Relaxed structures: Ga4As3Bi

In Ga4As3Bi, one Ga atom in 24 (next to 2 As and 2 Bi) was replaced by Al, Zn or In. All runs used one cell of 48 atoms, in which the atoms and the lattice relaxed.

Al substituting for Ga (next to 2 As and 2 Bi) in Ga4As3Bi (C2), 1 in 24, relaxed in r2SCAN:
{"group": "C2", "cell": {"a": 18.428, "b": 11.732, "c": 11.668, "beta": 108.17}, "sites": [["Al", "2a", 0, 0.0026, 0], ["As", "4c", 0.0832, 0.6103, 0.1665], ["As", "4c", 0.0832, 0.1101, 0.6667], ["As", "4c", 0.0833, 0.8593, 0.4167], ["As", "4c", 0.0833, 0.3593, 0.9167], ["As", "4c", 0.0834, 0.6104, 0.6669], ["As", "4c", 0.084, 0.1108, 0.168], ["As", "4c", 0.25, 0.3592, 0.7501], ["As", "4c", 0.25, 0.1101, 0], ["As", "4c", 0.25, 0.6103, 0.4999], ["Bi", "4c", 0.0828, 0.8593, 0.9174], ["Bi", "4c", 0.0834, 0.3595, 0.4171], ["Bi", "4c", 0.2498, 0.8597, 0.7499], ["Ga", "2a", 0, 0.4837, 0], ["Ga", "2b", 0, 0.5001, 0.5], ["Ga", "2b", 0, 0.9837, 0.5], ["Ga", "4c", 0.0043, 0.7295, 0.2587], ["Ga", "4c", 0.0043, 0.2299, 0.7584], ["Ga", "4c", 0.1623, 0.7295, 0.5746], ["Ga", "4c", 0.1626, 0.2298, 0.0748], ["Ga", "4c", 0.1663, 0.9991, 0.8336], ["Ga", "4c", 0.1665, 0.4998, 0.3332], ["Ga", "4c", 0.1666, 0.4837, 0.8334], ["Ga", "4c", 0.167, 0.9834, 0.334], ["Ga", "4c", 0.171, 0.2292, 0.5924], ["Ga", "4c", 0.1711, 0.7292, 0.092]]}

Al substituting for Ga (next to 2 As and 2 Bi) in Ga4As3Bi (C2), 1 in 24, relaxed in PBEsol:
{"group": "C2", "cell": {"a": 18.388, "b": 11.712, "c": 11.643, "beta": 108.15}, "sites": [["Al", "2a", 0, 0.0034, 0], ["As", "4c", 0.083, 0.6103, 0.1662], ["As", "4c", 0.083, 0.1101, 0.6665], ["As", "4c", 0.0833, 0.8594, 0.4167], ["As", "4c", 0.0833, 0.3594, 0.9167], ["As", "4c", 0.0836, 0.6104, 0.6672], ["As", "4c", 0.0844, 0.111, 0.1688], ["As", "4c", 0.2499, 0.1103, 0.4998], ["As", "4c", 0.2499, 0.61, 0.9997], ["As", "4c", 0.2499, 0.3593, 0.7501], ["Bi", "4c", 0.0827, 0.8591, 0.9176], ["Bi", "4c", 0.0834, 0.3594, 0.4172], ["Bi", "4c", 0.2498, 0.8597, 0.7499], ["Ga", "2a", 0, 0.4836, 0], ["Ga", "2b", 0, 0.5004, 0.5], ["Ga", "2b", 0, 0.9837, 0.5], ["Ga", "4c", 0.0043, 0.7294, 0.2588], ["Ga", "4c", 0.0044, 0.2298, 0.7584], ["Ga", "4c", 0.1622, 0.7294, 0.5745], ["Ga", "4c", 0.1626, 0.2298, 0.0747], ["Ga", "4c", 0.1662, 0.9993, 0.8337], ["Ga", "4c", 0.1665, 0.5, 0.3331], ["Ga", "4c", 0.1666, 0.4836, 0.8334], ["Ga", "4c", 0.1671, 0.9832, 0.3341], ["Ga", "4c", 0.1711, 0.2291, 0.5925], ["Ga", "4c", 0.1712, 0.7291, 0.0922]]}

Zn substituting for Ga (next to 2 As and 2 Bi) in Ga4As3Bi (C2), 1 in 24, spin-polarized, relaxed in r2SCAN:
{"group": "C2", "cell": {"a": 18.24, "b": 11.796, "c": 11.633, "beta": 107.53}, "sites": [["As", "4c", 0.0819, 0.1102, 0.6666], ["As", "4c", 0.0831, 0.3579, 0.9167], ["As", "4c", 0.0833, 0.8584, 0.4161], ["As", "4c", 0.0835, 0.6094, 0.6674], ["As", "4c", 0.0839, 0.6078, 0.167], ["As", "4c", 0.0853, 0.1113, 0.1708], ["As", "4c", 0.2493, 0.1091, 0.0012], ["As", "4c", 0.2497, 0.1099, 0.5004], ["As", "4c", 0.2498, 0.8582, 0.2497], ["Bi", "4c", 0.0771, 0.8576, 0.9238], ["Bi", "4c", 0.0848, 0.3601, 0.4179], ["Bi", "4c", 0.2456, 0.8592, 0.7525], ["Ga", "2a", 0, 0.4828, 0], ["Ga", "2b", 0, 0.5013, 0.5], ["Ga", "2b", 0, 0.9827, 0.5], ["Ga", "4c", 0.0024, 0.2312, 0.7572], ["Ga", "4c", 0.0042, 0.7289, 0.258], ["Ga", "4c", 0.1614, 0.0016, 0.8373], ["Ga", "4c", 0.1617, 0.7291, 0.5738], ["Ga", "4c", 0.1625, 0.2304, 0.0763], ["Ga", "4c", "1/6", 0.4823, 0.8334], ["Ga", "4c", 0.1669, 0.9843, 0.3338], ["Ga", "4c", 0.1692, 0.4994, 0.3323], ["Ga", "4c", 0.171, 0.2292, 0.5932], ["Ga", "4c", 0.1713, 0.7281, 0.0922], ["Zn", "2a", 0, 0.019, 0]]}

Zn substituting for Ga (next to 2 As and 2 Bi) in Ga4As3Bi (C2), 1 in 24, spin-polarized, relaxed in PBEsol:
{"group": "C2", "cell": {"a": 18.191, "b": 11.776, "c": 11.607, "beta": 107.49}, "sites": [["As", "4c", 0.0816, 0.1099, 0.6665], ["As", "4c", 0.083, 0.3578, "11/12"], ["As", "4c", 0.0832, 0.8582, 0.4161], ["As", "4c", 0.0837, 0.6094, 0.668], ["As", "4c", 0.0838, 0.6075, 0.1668], ["As", "4c", 0.0856, 0.1114, 0.1715], ["As", "4c", 0.2494, 0.1089, 0.0017], ["As", "4c", 0.2495, 0.1097, 0.5], ["As", "4c", 0.2498, 0.8581, 0.2497], ["Bi", "4c", 0.0761, 0.8578, 0.9253], ["Bi", "4c", 0.085, 0.3602, 0.4184], ["Bi", "4c", 0.245, 0.8594, 0.7529], ["Ga", "2a", 0, 0.4828, 0], ["Ga", "2b", 0, 0.5019, 0.5], ["Ga", "2b", 0, 0.9826, 0.5], ["Ga", "4c", 0.0024, 0.2316, 0.7568], ["Ga", "4c", 0.0041, 0.7291, 0.2577], ["Ga", "4c", 0.1607, 0.0014, 0.8381], ["Ga", "4c", 0.1618, 0.729, 0.5738], ["Ga", "4c", 0.1626, 0.2306, 0.0765], ["Ga", "4c", 0.1666, 0.4822, 0.8334], ["Ga", "4c", 0.167, 0.9839, 0.334], ["Ga", "4c", 0.1696, 0.4993, 0.3321], ["Ga", "4c", 0.1709, 0.2288, 0.5934], ["Ga", "4c", 0.1714, 0.7277, 0.0923], ["Zn", "2a", 0, 0.0216, 0]]}

In substituting for Ga (next to 2 As and 2 Bi) in Ga4As3Bi (C2), 1 in 24, relaxed in r2SCAN:
{"group": "C2", "cell": {"a": 18.478, "b": 11.766, "c": 11.704, "beta": 108.12}, "sites": [["As", "4c", 0.0825, 0.1109, 0.6663], ["As", "4c", 0.0831, 0.6101, 0.1662], ["As", "4c", 0.0832, 0.3589, 0.9169], ["As", "4c", 0.0834, 0.6097, 0.6662], ["As", "4c", 0.0835, 0.8596, 0.4168], ["As", "4c", 0.0886, 0.1167, 0.1768], ["As", "4c", 0.2489, 0.6107, 0.4979], ["As", "4c", 0.249, 0.1088, 0.9996], ["As", "4c", 0.2499, 0.3593, 0.7499], ["Bi", "4c", 0.0835, 0.3605, 0.4186], ["Bi", "4c", 0.0871, 0.8516, 0.913], ["Bi", "4c", 0.2494, 0.8614, 0.7485], ["Ga", "2a", 0, 0.4836, 0], ["Ga", "2b", 0, 0.5003, 0.5], ["Ga", "2b", 0, 0.9837, 0.5], ["Ga", "4c", 0.0037, 0.2318, 0.7564], ["Ga", "4c", 0.005, 0.7278, 0.2607], ["Ga", "4c", 0.1622, 0.7297, 0.5746], ["Ga", "4c", 0.164, 0.2316, 0.076], ["Ga", "4c", 0.1656, 0.4997, 0.3327], ["Ga", "4c", 0.1659, 0.0001, 0.8318], ["Ga", "4c", 0.1666, 0.4832, 0.8334], ["Ga", "4c", 0.1684, 0.9842, 0.3367], ["Ga", "4c", 0.1711, 0.2293, 0.5926], ["Ga", "4c", 0.1726, 0.7271, 0.0935], ["In", "2a", 0, 0.0002, 0]]}

In substituting for Ga (next to 2 As and 2 Bi) in Ga4As3Bi (C2), 1 in 24, relaxed in PBEsol:
{"group": "C2", "cell": {"a": 18.44, "b": 11.742, "c": 11.678, "beta": 108.12}, "sites": [["As", "4c", 0.0823, 0.1109, 0.666], ["As", "4c", 0.083, 0.61, 0.1659], ["As", "4c", 0.0832, 0.3591, 0.9169], ["As", "4c", 0.0835, 0.6098, 0.6665], ["As", "4c", 0.0835, 0.8598, 0.4169], ["As", "4c", 0.0887, 0.1167, 0.177], ["As", "4c", 0.249, 0.6106, 0.4982], ["As", "4c", 0.2492, 0.1088, 0.9999], ["As", "4c", 0.2499, 0.3596, 0.7498], ["Bi", "4c", 0.0835, 0.3602, 0.4188], ["Bi", "4c", 0.0871, 0.8514, 0.9131], ["Bi", "4c", 0.2494, 0.8614, 0.7486], ["Ga", "2a", 0, 0.4836, 0], ["Ga", "2b", 0, 0.5005, 0.5], ["Ga", "2b", 0, 0.9837, 0.5], ["Ga", "4c", 0.0038, 0.2317, 0.7566], ["Ga", "4c", 0.0052, 0.7278, 0.2609], ["Ga", "4c", 0.1621, 0.7296, 0.5745], ["Ga", "4c", 0.164, 0.2316, 0.0758], ["Ga", "4c", 0.1655, 0.4997, 0.3328], ["Ga", "4c", 0.1657, 0.0004, 0.8319], ["Ga", "4c", 0.1665, 0.4832, 0.8334], ["Ga", "4c", 0.1684, 0.9841, 0.3367], ["Ga", "4c", 0.1712, 0.229, 0.5928], ["Ga", "4c", 0.1728, 0.727, 0.0939], ["In", "2a", 0, 0.0003, 0]]}
